Relaxed structures: PdSi

In PdSi, one Pd atom in 16 was replaced by Mg, Ti or Ga. All runs used one cell of 32 atoms, in which the atoms and the lattice relaxed.

Mg substituting for Pd in PdSi (Pnma), 1 in 16, relaxed in r2SCAN:
32
Lattice="-5.5911 0 -6.2219 5.6023 0 -6.2321 5.5967 -6.8338 -0.0051" pbc="T T T"
Pd -0.052 -0.899 -11.298
Pd 2.772 -4.241 -10.457
Si 6.433 -5.98 -9.9
Si 1.022 -2.516 -9.772
Si 4.6 -4.279 -8.9
Si -0.996 -0.846 -8.895
Mg 8.477 -5.98 -8.304
Pd 2.838 -2.46 -8.153
Pd 2.801 -5.98 -8.106
Pd 5.654 -5.98 -7.47
Pd 5.628 -2.637 -7.394
Pd 0.031 -2.488 -7.389
Si 1.795 -4.223 -6.681
Si -3.801 -0.902 -6.676
Si 7.469 -4.275 -6.557
Si 1.872 -0.85 -6.552
Si 3.828 -5.98 -5.824
Si 9.307 -5.98 -5.803
Si 3.753 -2.61 -5.783
Si -1.844 -2.515 -5.778
Pd -0.057 -4.226 -5.071
Pd 5.59 -4.282 -5.033
Pd -0.007 -0.843 -5.028
Pd 2.79 -4.378 -4.316
Pd -2.806 -0.748 -4.311
Pd 2.766 -0.884 -4.23
Si 6.591 -5.98 -3.527
Si 1.017 -2.61 -3.545
Si 4.733 -4.148 -2.714
Si -0.864 -0.977 -2.709
Pd 2.832 -2.665 -1.926
Pd 5.552 -5.98 -1.243

Mg substituting for Pd in PdSi (Pnma), 1 in 16, relaxed in PBEsol:
32
Lattice="-5.5769 0 -6.1717 5.5895 0 -6.1831 5.5832 -6.7997 -0.0057" pbc="T T T"
Pd -0.062 -0.893 -11.218
Pd 2.757 -4.217 -10.37
Si 6.426 -5.95 -9.826
Si 1.028 -2.496 -9.706
Si 4.581 -4.255 -8.82
Si -1.002 -0.845 -8.814
Mg 8.472 -5.95 -8.239
Pd 2.808 -5.95 -8.056
Pd 2.841 -2.442 -8.093
Pd 5.652 -5.95 -7.399
Pd 5.625 -2.628 -7.328
Pd 0.042 -2.472 -7.323
Si 1.784 -4.204 -6.642
Si -3.799 -0.896 -6.636
Si 7.436 -4.262 -6.517
Si 1.853 -0.838 -6.511
Si 3.819 -5.95 -5.778
Si 9.304 -5.95 -5.733
Si 3.75 -2.596 -5.727
Si -1.833 -2.504 -5.722
Pd 5.567 -4.262 -4.998
Pd -0.069 -4.206 -5.041
Pd -0.016 -0.837 -4.992
Pd 2.774 -4.359 -4.276
Pd -2.81 -0.741 -4.27
Pd 2.751 -0.883 -4.192
Si 6.581 -5.95 -3.509
Si 1.021 -2.604 -3.529
Si 4.722 -4.125 -2.686
Si -0.861 -0.974 -2.68
Pd 2.835 -2.658 -1.916
Pd 5.556 -5.95 -1.222

Ti substituting for Pd in PdSi (Pnma), 1 in 16, relaxed in r2SCAN:
32
Lattice="-5.6143 0 -6.2314 5.6225 0 -6.2388 5.6184 -6.763 -0.0037" pbc="T T T"
Pd -0.059 -0.801 -11.278
Pd 2.786 -4.147 -10.504
Si 6.601 -5.918 -9.81
Si 0.967 -2.498 -9.775
Si 4.596 -4.216 -8.911
Si -1.022 -0.857 -8.908
Ti 8.538 -5.918 -8.221
Pd 2.833 -2.421 -8.15
Pd 2.821 -5.918 -8.134
Pd 5.609 -5.918 -7.469
Pd 5.652 -2.578 -7.403
Pd 0.034 -2.494 -7.399
Si 1.802 -4.184 -6.669
Si -3.816 -0.889 -6.665
Si 7.462 -4.304 -6.624
Si 1.844 -0.768 -6.62
Si 3.791 -5.918 -5.779
Si 9.353 -5.918 -5.817
Si -1.808 -2.528 -5.828
Si 3.81 -2.544 -5.831
Pd -0.063 -4.271 -5.043
Pd 5.631 -4.268 -5.033
Pd 0.013 -0.804 -5.03
Pd 2.796 -4.182 -4.361
Pd -2.823 -0.89 -4.357
Pd 2.782 -0.926 -4.269
Si 6.677 -5.918 -3.553
Si 0.963 -2.574 -3.54
Si 4.692 -4.165 -2.724
Si -0.927 -0.908 -2.72
Pd 2.828 -2.651 -1.915
Pd 5.661 -5.918 -1.242

Ti substituting for Pd in PdSi (Pnma), 1 in 16, relaxed in PBEsol:
32
Lattice="-5.6101 0 -6.1985 5.6156 0 -6.2035 5.6129 -6.6961 -0.0025" pbc="T T T"
Pd -0.074 -0.78 -11.223
Pd 2.769 -4.096 -10.442
Si 6.614 -5.859 -9.75
Si 0.965 -2.47 -9.727
Si 4.58 -4.17 -8.86
Si -1.033 -0.853 -8.857
Ti 8.535 -5.859 -8.182
Pd 2.827 -5.859 -8.097
Pd 2.837 -2.392 -8.107
Pd 5.603 -5.859 -7.42
Pd 5.658 -2.552 -7.356
Pd 0.045 -2.47 -7.353
Si 7.442 -4.268 -6.595
Si 1.796 -4.141 -6.633
Si -3.817 -0.881 -6.631
Si 1.83 -0.754 -6.592
Si 9.343 -5.859 -5.786
Si -1.792 -2.506 -5.793
Si 3.821 -2.517 -5.796
Si 3.783 -5.859 -5.74
Pd -0.076 -4.242 -5.022
Pd 5.614 -4.234 -5.012
Pd 0.002 -0.788 -5.01
Pd 2.783 -4.13 -4.328
Pd -2.83 -0.892 -4.325
Pd 2.766 -0.926 -4.241
Si 6.681 -5.859 -3.536
Si 0.962 -2.552 -3.526
Si 4.682 -4.132 -2.703
Si -0.931 -0.89 -2.7
Pd 2.834 -2.63 -1.906
Pd 5.672 -5.859 -1.223

Ga substituting for Pd in PdSi (Pnma), 1 in 16, relaxed in r2SCAN:
32
Lattice="-5.5685 0 -6.1204 5.5858 0 -6.1363 5.5772 -6.9667 -0.0079" pbc="T T T"
Pd -0.012 -0.907 -11.105
Pd 2.781 -4.356 -10.35
Si 6.453 -6.096 -9.704
Si 1.017 -2.609 -9.645
Si 4.603 -4.366 -8.749
Si -0.974 -0.859 -8.741
Ga 8.387 -6.096 -8.078
Pd 2.798 -6.096 -8.005
Pd 2.833 -2.626 -8.032
Pd 5.608 -6.096 -7.332
Pd 5.613 -2.658 -7.292
Pd 0.035 -2.567 -7.284
Si 1.811 -4.343 -6.576
Si -3.766 -0.882 -6.568
Si 7.431 -4.313 -6.544
Si 1.853 -0.912 -6.536
Si 3.781 -6.096 -5.702
Si 9.333 -6.096 -5.681
Si -1.821 -2.585 -5.674
Si 3.756 -2.64 -5.682
Pd 5.564 -4.378 -4.968
Pd -0.021 -4.318 -4.976
Pd -0.013 -0.847 -4.96
Pd 2.786 -4.399 -4.218
Pd 2.772 -0.869 -4.222
Pd -2.791 -0.826 -4.21
Si 6.551 -6.096 -3.499
Si 1.008 -2.616 -3.517
Si 4.675 -4.267 -2.645
Si -0.902 -0.958 -2.637
Pd 2.825 -2.599 -1.903
Pd 5.541 -6.096 -1.202

Ga substituting for Pd in PdSi (Pnma), 1 in 16, relaxed in PBEsol:
32
Lattice="-5.5485 0 -6.0702 5.5629 0 -6.0833 5.5557 -6.9401 -0.0065" pbc="T T T"
Pd -0.03 -0.909 -11.025
Pd 2.753 -4.334 -10.254
Si 6.417 -6.073 -9.639
Si 1.017 -2.592 -9.576
Si 4.574 -4.347 -8.666
Si -0.981 -0.858 -8.659
Ga 8.385 -6.073 -8.034
Pd 2.831 -2.599 -7.968
Pd 2.8 -6.073 -7.948
Pd 5.6 -6.073 -7.261
Pd 5.601 -2.656 -7.22
Pd 0.045 -2.55 -7.213
Si 1.798 -4.321 -6.534
Si 7.391 -4.315 -6.499
Si -3.758 -0.884 -6.527
Si 1.835 -0.891 -6.492
Si 3.768 -6.073 -5.651
Si 9.306 -6.073 -5.612
Si -1.815 -2.566 -5.611
Si 3.741 -2.639 -5.617
Pd 5.528 -4.362 -4.93
Pd -0.038 -4.296 -4.948
Pd -0.028 -0.843 -4.924
Pd 2.76 -4.403 -4.165
Pd 2.746 -0.871 -4.177
Pd -2.796 -0.802 -4.158
Si 6.532 -6.073 -3.478
Si 1.01 -2.613 -3.499
Si 4.661 -4.246 -2.607
Si -0.894 -0.959 -2.601
Pd 2.824 -2.606 -1.892
Pd 5.541 -6.073 -1.178
